Relaxed structures: Sc2GaN3

In Sc2GaN3, every Ga atom was replaced by Al or In. Each began in the structure of Sc2GaN3, and the atoms and the lattice relaxed within its symmetry.

Sc2GaN3 (P-3m1), relaxed in LDA (SIESTA):
{"group": "P-3m1", "cell": {"a": 3.107, "c": 7.448}, "sites": [["Ga", "1a", 0, 0, 0], ["N", "1b", 0, 0, 0.5], ["N", "2d", "1/3", "2/3", 0.8416], ["Sc", "2d", "1/3", "2/3", 0.3266]]}

Sc2AlN3 (P-3m1), relaxed in LAK (VASP):
{"group": "P-3m1", "cell": {"a": 3.107, "c": 7.573}, "sites": [["Al", "1a", 0, 0, 0], ["N", "1b", 0, 0, 0.5], ["N", "2d", "1/3", "2/3", 0.8514], ["Sc", "2d", "1/3", "2/3", 0.3242]]}

Sc2InN3 (P-3m1), relaxed in LDA (SIESTA):
{"group": "P-3m1", "cell": {"a": 3.2, "c": 7.721}, "sites": [["In", "1a", 0, 0, 0], ["N", "1b", 0, 0, 0.5], ["N", "2d", "1/3", "2/3", 0.8227], ["Sc", "2d", "1/3", "2/3", 0.3348]]}

Sc2AlN3 (P-3m1), held on the lattice of Sc2GaN3, relaxed in PBE (VASP):
{"group": "P-3m1", "cell": {"a": 3.161, "c": 7.588}, "sites": [["Al", "1a", 0, 0, 0], ["N", "1b", 0, 0, 0.5], ["N", "2d", "1/3", "2/3", 0.8493], ["Sc", "2d", "1/3", "2/3", 0.325]]}

Sc2AlN3 (P-3m1), held on the lattice of Sc2GaN3, relaxed in PBEsol (Quantum ESPRESSO):
{"group": "P-3m1", "cell": {"a": 3.124, "c": 7.492}, "sites": [["Al", "1a", 0, 0, 0], ["N", "1b", 0, 0, 0.5], ["N", "2d", "1/3", "2/3", 0.8486], ["Sc", "2d", "1/3", "2/3", 0.3252]]}

Sc2AlN3 (P-3m1), held on the lattice of Sc2GaN3, relaxed in LAK (VASP):
{"group": "P-3m1", "cell": {"a": 3.161, "c": 7.619}, "sites": [["Al", "1a", 0, 0, 0], ["N", "1b", 0, 0, 0.5], ["N", "2d", "1/3", "2/3", 0.8507], ["Sc", "2d", "1/3", "2/3", 0.3242]]}
